Relaxed structures: MnFe2Co2

Biaxial strain was applied to MnFe2Co2 in the (001) plane. Positive strain is tensile. Indices refer to the conventional cell of the ordered crystal (Fmmm). The atoms and the rest of the lattice relaxed, so that the only stress is the imposed one.

MnFe2Co2 (Fmmm), spin-polarized, relaxed in PBEsol (VASP):
{"group": "Fmmm", "cell": {"a": 2.757, "b": 3.978, "c": 19.798}, "sites": [["Co", "8i", 0, 0, 0.4001], ["Fe", "8i", 0, 0, 0.1997], ["Mn", "4a", 0, 0, 0]]}

MnFe2Co2 (Fmmm), +0.75% biaxial strain in the (001) plane, spin-polarized, relaxed in PBEsol (VASP):
{"group": "Fmmm", "cell": {"a": 2.778, "b": 4.008, "c": 19.692}, "sites": [["Co", "8i", 0, 0, 0.4001], ["Fe", "8i", 0, 0, 0.1997], ["Mn", "4a", 0, 0, 0]]}

MnFe2Co2 (Fmmm), +1.5% biaxial strain in the (001) plane, spin-polarized, relaxed in PBEsol (VASP):
{"group": "Fmmm", "cell": {"a": 2.798, "b": 4.038, "c": 19.585}, "sites": [["Co", "8i", 0, 0, 0.4001], ["Fe", "8i", 0, 0, 0.1997], ["Mn", "4a", 0, 0, 0]]}

MnFe2Co2 (Fmmm), +2.25% biaxial strain in the (001) plane, spin-polarized, relaxed in PBEsol (VASP):
{"group": "Fmmm", "cell": {"a": 2.819, "b": 4.068, "c": 19.48}, "sites": [["Co", "8i", 0, 0, 0.4001], ["Fe", "8i", 0, 0, 0.1996], ["Mn", "4a", 0, 0, 0]]}

MnFe2Co2 (Fmmm), +2.25% biaxial strain in the (001) plane, other dimensions held, spin-polarized, relaxed in PBEsol (VASP):
{"group": "Fmmm", "cell": {"a": 2.819, "b": 4.068, "c": 19.799}, "sites": [["Co", "8i", 0, 0, 0.3999], ["Fe", "8i", 0, 0, 0.1996], ["Mn", "4a", 0, 0, 0]]}
